Relaxed structures: AgIn2Te3I

The amount of Cl in AgIn2Te3I was varied, by putting it in place of one Te atom (next to 3 In) in cells of 42, 28 and 14 atoms. In each cell the atoms and the lattice relaxed.

AgIn2Te3I (Cm), relaxed in r2SCAN:
{"group": "Cm", "cell": {"a": 14.855, "b": 4.474, "c": 8.001, "beta": 99.46}, "sites": [["Ag", "2a", 0.0012, 0, 0.0136], ["I", "2a", 0.1986, 0, 0.0445], ["In", "2a", 0.0006, 0.5, 0.4941], ["In", "2a", 0.256, 0, 0.732], ["Te", "2a", 0.1949, 0.5, 0.524], ["Te", "2a", 0.4291, 0.5, 0.3078], ["Te", "2a", 0.4459, 0, 0.8146]]}

Cl substituting for Te (next to 3 In) in AgIn2Te3I (Cm), 5.56% Cl, relaxed in r2SCAN:
42
Lattice="6.1478 6.7675 7.7902 6.1478 -6.7675 7.7902 8.6542 -6.7675 -7.964" pbc="T T T"
In 8.008 -4.518 -3.946
Te 8.894 -6.768 -2.522
Te 8.845 -2.255 -2.517
I 11.892 -9.032 -0.472
I 11.892 -4.503 -0.472
I 4.501 -2.298 -0.481
Ag 14.776 -9.067 -0.176
Ag 7.459 -6.768 -0.182
Ag 14.776 -4.468 -0.176
Ag 7.373 -2.259 -0.199
Te 15.365 -11.333 1.302
Te 15.361 -6.768 1.278
Te 15.365 -2.202 1.302
Te 7.948 0 1.346
Te 7.957 -4.501 1.368
In 10.672 -9.025 2.015
In 10.672 -4.51 2.015
In 10.679 0 1.995
In 3.313 -2.364 2.055
Cl 4.213 0 3.1
Te 11.313 -6.768 3.633
Te 11.302 -2.25 3.634
Te 11.302 2.25 3.634
In 14.161 -6.768 3.825
In 14.156 -2.25 3.844
In 6.751 -4.551 3.904
In 6.825 0 3.913
Te 14.992 -4.513 5.273
Te 7.639 -6.768 5.371
Te 7.473 -2.266 5.383
Te 7.473 2.266 5.383
I 18.028 -6.768 7.285
I 10.649 -4.469 7.309
I 10.68 0 7.415
Ag 13.521 -4.509 7.592
Te 14.105 -2.267 9.158
In 9.461 -4.403 9.845
In 9.422 0 9.885
Te 10.057 -2.195 11.556
Te 10.057 2.195 11.556
In 12.899 -2.216 11.694
Ag 12.264 0 15.434

Cl substituting for Te (next to 3 In) in AgIn2Te3I (Cm), 5.56% Cl, relaxed in PBEsol:
42
Lattice="5.9987 6.7221 7.5852 5.9987 -6.7221 7.5852 8.5127 -6.7221 -7.8084" pbc="T T T"
In 7.881 -4.49 -3.848
Te 8.776 -2.238 -2.452
Te 8.808 -6.722 -2.441
I 4.411 -2.333 -0.587
I 11.645 -8.982 -0.538
I 11.645 -4.463 -0.538
Ag 14.458 -9.007 -0.244
Ag 7.281 -6.722 -0.204
Ag 14.458 -4.437 -0.244
Ag 7.209 -2.244 -0.241
Te 15.007 -6.722 1.147
Te 15.023 -11.257 1.177
Te 15.023 -2.188 1.177
Te 7.756 0 1.228
Te 7.759 -4.467 1.266
In 10.469 0 1.915
In 10.449 -8.965 1.959
In 10.449 -4.479 1.959
In 3.247 -2.377 1.963
Cl 4.1 0 2.97
Te 11.044 -6.722 3.599
Te 11.039 -2.23 3.588
Te 11.039 2.23 3.588
In 13.879 -6.722 3.712
In 13.88 -2.232 3.737
In 6.613 -4.523 3.811
In 6.685 0 3.803
Te 14.774 -4.484 5.133
Te 7.554 -6.722 5.256
Te 7.391 -2.25 5.264
Te 7.391 2.25 5.264
I 17.644 -6.722 6.985
I 10.409 -4.389 6.999
I 10.435 0 7.15
Ag 13.208 -4.478 7.345
Te 13.757 -2.255 8.851
In 9.245 -4.345 9.548
In 9.188 0 9.622
Te 9.783 -2.176 11.318
Te 9.783 2.176 11.318
In 12.612 -2.199 11.397
Ag 11.948 0 15.014

Cl substituting for Te (next to 3 In) in AgIn2Te3I (Cm), 8.33% Cl, relaxed in r2SCAN:
28
Lattice="-7.4069 -6.8424 0.0913 -6.1033 2.2329 -7.7726 8.6128 -2.2237 -7.9604" pbc="T T T"
Te -4.312 -4.632 -14.156
In -1.61 -4.28 -13.644
Te -0.97 -2.221 -11.86
In 1.901 -2.24 -11.764
In -5.517 -4.594 -11.593
Te -4.593 -6.86 -10.22
Te 2.605 -4.508 -10.242
Te -4.656 -2.323 -10.191
I -1.616 -0.05 -8.396
I 5.672 -2.246 -8.212
I -1.661 -4.615 -8.149
I -8.999 -2.29 -8.131
Ag 1.225 -0.05 -8.073
Ag 1.232 -4.563 -7.845
Ag -6.083 -2.35 -7.847
Te -5.627 -4.649 -6.353
Te 1.749 -2.248 -6.397
Te -5.536 -0.09 -6.33
In -2.904 -4.626 -5.672
In 4.453 -2.22 -5.725
In -2.714 -0.031 -5.73
Cl -9.304 -4.119 -4.403
Te -2.271 -6.851 -4.009
Te -2.31 -2.424 -4.031
In 0.503 -2.343 -3.871
In -6.726 -4.503 -3.78
Te -6.187 -6.841 -2.363
Ag -0.052 -0.073 -0.023

Cl substituting for Te (next to 3 In) in AgIn2Te3I (Cm), 8.33% Cl, relaxed in PBEsol:
28
Lattice="-7.2412 -6.7476 0.1151 -5.9758 2.2414 -7.5766 8.4876 -2.2362 -7.8038" pbc="T T T"
Te -4.21 -4.525 -13.856
In -1.451 -4.309 -13.348
Te -0.951 -2.177 -11.478
In 1.886 -2.185 -11.436
In -5.343 -4.509 -11.294
Te 2.607 -4.49 -9.996
Te -4.35 -6.736 -9.914
Te -4.445 -2.258 -9.895
I -1.513 -0.118 -8.262
I 5.571 -2.266 -8.073
I -8.781 -2.152 -8.107
I -1.616 -4.49 -7.947
Ag 8.392 -2.242 -7.852
Ag -5.956 -6.743 -7.739
Ag 1.21 -4.494 -7.666
Ag -5.995 -2.227 -7.667
Te 1.715 -2.205 -6.28
Te -5.506 -4.503 -6.226
Te -5.458 0.004 -6.184
In -2.69 -0.167 -5.694
In 4.399 -2.213 -5.561
In -2.826 -4.538 -5.462
Cl -9.128 -4.49 -4.525
Te -2.218 -6.747 -3.8
Te -2.275 -2.307 -3.806
In -6.591 -4.497 -3.659
In 0.552 -2.301 -3.735
Te -5.88 -6.754 -2.211

Cl substituting for Te (next to 3 In) in AgIn2Te3I (Cm), 16.7% Cl, relaxed in r2SCAN:
14
Lattice="7.3062 2.3582 -0.0965 0.1033 9.0999 -0.0156 -1.1853 4.5223 7.8699" pbc="T T T"
Ag 7.391 11.356 -0.043
Te 0.676 6.703 1.431
Te 0.46 2.232 1.513
In 3.549 6.768 1.968
In 3.141 2.468 2.164
Cl 4.217 9.444 3.272
Te 3.777 4.489 3.95
In -0.458 6.827 3.967
In 6.71 13.629 3.974
Te 0.412 9.032 5.436
Te 0.007 4.522 5.471
I 3.341 11.529 7.118
I 3.199 6.949 7.578
Ag 6.155 11.35 7.617

Cl substituting for Te (next to 3 In) in AgIn2Te3I (Cm), 16.7% Cl, relaxed in PBEsol:
14
Lattice="7.1381 2.3118 -0.1355 0.0733 9.0062 -0.033 -1.2121 4.4646 7.7134" pbc="T T T"
Ag 7.15 11.201 -0.122
Te 0.344 2.21 1.432
Te 0.665 6.648 1.367
In 3.529 6.622 1.882
In 3.008 2.419 2.115
Cl 4.045 9.26 3.123
Te 3.604 4.419 3.942
In -0.469 6.74 3.893
In 6.495 13.449 3.867
Te 0.055 4.46 5.403
Te 0.415 8.934 5.358
I 3.205 11.483 6.862
I 3.041 6.895 7.371
Ag 5.951 11.222 7.422
